Zr9Mo4Fe (P63/mmc)

The starting structure is Materials Project mp-1193832.

Method
VASP relaxed the atoms and the lattice in PBE, with PBE PAW potentials (Fe_pv, Zr_sv, Mo_pv), a 520 eV cutoff, Gaussian smearing of 0.1 eV and 4×4×3 k-points along the computed cell's own vectors. The spins are collinear and spin–orbit coupling is left out, so no moment has an orbital part. An atom's moment is the part within a sphere round it, so the atoms' moments needn't add up to the cell's.

Computing times, on virtual CPUs of a shared Intel Xeon server
Method | k-points | Work | Runs | Total CPU time
PBE (VASP) | 4×4×3 | 1 cell of 28 atoms, relaxed | 3 | 3.4 h
A total includes any relaxation, mostly from another method's geometry, and further runs for band edges, spin states, other properties or references, whose cells and meshes can differ.

The PBE formation energy is against the pure elements, each relaxed by the same method, and has no fitted corrections. In a test on known compounds, such values lay typically 0.05 eV per atom from measured enthalpies, and over 0.18 in one case of ten. It doesn't show whether the crystal is stable against other compounds.

Results
Net spin moment of the 28-atom cell: PBE gives 0.00 μB
Formation energy: PBE gives −0.094 eV/atom
Volume: PBE gives 20.14 Å³ per atom

In PBE the state given has no atom with a moment of 0.1 μB or more, and no gap or one of under 0.1 eV. Its spins started with sizes of 3 μB on Fe. The crystal was first relaxed from a start with parallel spins, and one other pattern of signs was then tried at that geometry. That ended with much the same moments as the first. An order that wasn't tried may lie lower. The relaxation kept the symmetry of the atoms and their starting spins. Any distortions of under 0.02 Å were then averaged out.

Structure
The crystal is hexagonal (P63/mmc). Its 28-atom cell in JSON:
{"lattice_angstrom": [[8.8017, 0.0, 0.0], [-4.4009, 7.6225, 0.0], [0.0, 0.0, 8.4038]], "species": ["Fe", "Fe", "Zr", "Zr", "Zr", "Zr", "Zr", "Zr", "Zr", "Zr", "Zr", "Zr", "Zr", "Zr", "Zr", "Zr", "Zr", "Zr", "Zr", "Zr", "Mo", "Mo", "Mo", "Mo", "Mo", "Mo", "Mo", "Mo"], "fractional": [[0.6667, 0.3333, 0.75], [0.3333, 0.6667, 0.25], [0.7985, 0.597, 0.9415], [0.403, 0.2015, 0.9415], [0.7985, 0.2015, 0.9415], [0.2015, 0.403, 0.0585], [0.597, 0.7985, 0.0585], [0.2015, 0.7985, 0.0585], [0.2015, 0.403, 0.4415], [0.597, 0.7985, 0.4415], [0.2015, 0.7985, 0.4415], [0.7985, 0.597, 0.5585], [0.403, 0.2015, 0.5585], [0.7985, 0.2015, 0.5585], [0.4579, 0.9158, 0.75], [0.0842, 0.5421, 0.75], [0.4579, 0.5421, 0.75], [0.5421, 0.0842, 0.25], [0.9158, 0.4579, 0.25], [0.5421, 0.4579, 0.25], [0.1103, 0.2206, 0.75], [0.7794, 0.8897, 0.75], [0.1103, 0.8897, 0.75], [0.8897, 0.7794, 0.25], [0.2206, 0.1103, 0.25], [0.8897, 0.1103, 0.25], [0.0, 0.0, 0.0], [0.0, 0.0, 0.5]]}

Spin moments in μB, in the same order of atoms:
PBE: 0.00 0.00 0.00 0.00 0.00 0.00 0.00 0.00 0.00 0.00 0.00 0.00 0.00 0.00 0.00 0.00 0.00 0.00 0.00 0.00 0.00 0.00 0.00 0.00 0.00 0.00 0.00 0.00